Tetragonal MgLa6In from first principles

MgLa6In was built from MgLa6Al (P4/mmm; itself made from La3Al by substitution) by replacing Al by In.

PBEsol: plane-wave DFT, gave the structure
PET-OMAD-S: machine-learned potential, relaxed for itself
r2SCAN: meta-GGA DFT, relaxed for itself

Computing times, on virtual CPUs of a shared Intel Xeon (Granite Rapids) server
Method | k-points | One run
PBEsol | 8×8×4 | 2.3 min on 1 CPU
r2SCAN | 8×8×4 | 2.5 min on 1 CPU
PET-OMAD-S | n/a | under 1 s on 1 CPU
One run is the wall time to compute the 8-atom cell from scratch, at fixed geometry with those k-points, plus any analysis of its bands, orbitals and charges, which differs between methods.

The density of states is a broadened average over interpolated bands, and can be 20% or more from the value at the Fermi level itself.

The crystal is tetragonal (P4/mmm). Its primitive cell in extended XYZ format, in Å:
8
Lattice="0 4.9972 0 0 0 4.9972 9.9715 0 0" pbc="T T T"
Mg 4.986 0 0
In 0 0 0
La 0 2.499 2.499
La 2.46 2.499 0
La 2.46 0 2.499
La 4.986 2.499 2.499
La 7.512 2.499 0
La 7.512 0 2.499

Formation energy (eV/atom): PBEsol gives −0.172, PET-OMAD-S gives −0.248, r2SCAN gives −0.211
Volume per atom (Å³): PBEsol gives 31.13, PET-OMAD-S gives 31.22, r2SCAN gives 33.27
Bulk modulus (GPa): PET-OMAD-S gives 34
Density of states at E_F (states/eV per atom): PBEsol gives 1.31, r2SCAN gives 1.28

It has no band gap in PBEsol, and the states at the Fermi level are mainly La d.

At 0 K, PET-OMAD-S finds it unstable, with imaginary vibration in a supercell of 32 atoms (down to 53i cm⁻¹).